Orthorhombic HfTaNb2Si4 from first principles

HfTaNb2Si4 was built from HfTaTi2Si4 (Pmm2; itself made from TiSi by substitution) by replacing Ti by Nb.

We optimised the atoms and lattice with plane-wave PBE in VASP, keeping the symmetry.

Computing times, on virtual CPUs of a shared server
Method | k-points | One run
PBE (VASP) | 11×5×9 | 3.3 min on 2 CPUs
r2SCAN (VASP) | 11×5×9 | 2.5 min on 6 CPUs
One run is the wall time to compute the 8-atom cell from scratch, at fixed geometry with those k-points, plus any analysis of its bands, orbitals and charges, which differs between methods.

A machine-learned potential finds that this structure, once disturbed, distorts and gains at least 56 meV per atom. The density of states is a broadened average over interpolated bands, and can be 20% or more from the value at the Fermi level itself.

data_HfTaNb2Si4
_symmetry_space_group_name_H-M 'Pmmm'
_symmetry_Int_Tables_number 47
_cell_length_a 3.625
_cell_length_b 4.716
_cell_length_c 7.61
_cell_angle_alpha 90
_cell_angle_beta 90
_cell_angle_gamma 90
loop_
_atom_site_label
_atom_site_fract_x
_atom_site_fract_y
_atom_site_fract_z
Si1 0 0 0.2481
Si2 0.5 0.5 0.2447
Nb1 0.5 0 0.5
Nb2 0.5 0 0
Hf1 0 0.5 0.5
Ta1 0 0.5 0

Property | PBE
Formation energy (eV/atom) | −0.342
Volume per atom (Å³) | 16.26
Density of states at E_F (states/eV per atom) | 0.45

It has no band gap in PBE. The machine-learned potential SevenNet-l3i5 has no result, as it relaxes the parent to another structure.